Relaxed structures: InGaS3

In InGaS3, every S atom was replaced by O, Se or Te. Each began in the structure of InGaS3, and the atoms and the lattice relaxed within its symmetry.

InGaS3 (C2/m), unstable to distortion according to a learned potential, relaxed in r2SCAN:
{"group": "C2/m", "cell": {"a": 15.616, "b": 3.819, "c": 7.405, "beta": 103.39}, "sites": [["Ga", "4i", 0.17, 0.5, 0.3142], ["In", "4i", 0.0884, 0, 0.8065], ["S", "4i", 0.0105, 0.5, 0.2588], ["S", "4i", 0.1727, 0, 0.5544], ["S", "4i", 0.1861, 0, 0.1203]]}

InGaO3 (C2/m), unstable to distortion according to a learned potential, relaxed in r2SCAN:
{"group": "C2/m", "cell": {"a": 11.223, "b": 3.14, "c": 6.756, "beta": 104.49}, "sites": [["Ga", "4i", 0.157, 0.5, 0.3499], ["In", "4i", 0.129, 0, 0.8333], ["O", "4i", 0.006, 0.5, 0.7873], ["O", "4i", 0.1607, 0, 0.5272], ["O", "4i", 0.2117, 0, 0.1556]]}

InGaSe3 (C2/m), unstable to distortion according to a learned potential, relaxed in r2SCAN:
{"group": "C2/m", "cell": {"a": 16.556, "b": 4.0, "c": 7.756, "beta": 103.1}, "sites": [["Ga", "4i", 0.1722, 0.5, 0.3134], ["In", "4i", 0.0865, 0, 0.8114], ["Se", "4i", 0.0113, 0.5, 0.2658], ["Se", "4i", 0.1711, 0, 0.5543], ["Se", "4i", 0.19, 0, 0.1177]]}

InGaTe3 (C2/m), unstable to distortion according to a learned potential, relaxed in r2SCAN:
{"group": "C2/m", "cell": {"a": 18.343, "b": 4.302, "c": 8.32, "beta": 103.51}, "sites": [["Ga", "4i", 0.1789, 0.5, 0.3134], ["In", "4i", 0.0864, 0, 0.8117], ["Te", "4i", 0.0107, 0.5, 0.2623], ["Te", "4i", 0.1671, 0, 0.5476], ["Te", "4i", 0.1959, 0, 0.1114]]}

InGaSe3 (C2/m), held on the lattice of InGaS3, relaxed in r2SCAN:
{"group": "C2/m", "cell": {"a": 15.614, "b": 3.819, "c": 7.405, "beta": 103.39}, "sites": [["Ga", "4i", 0.1759, 0.5, 0.3187], ["In", "4i", 0.0897, 0, 0.8305], ["Se", "4i", 0.0127, 0.5, 0.2632], ["Se", "4i", 0.1624, 0, 0.5467], ["Se", "4i", 0.2047, 0, 0.1267]]}
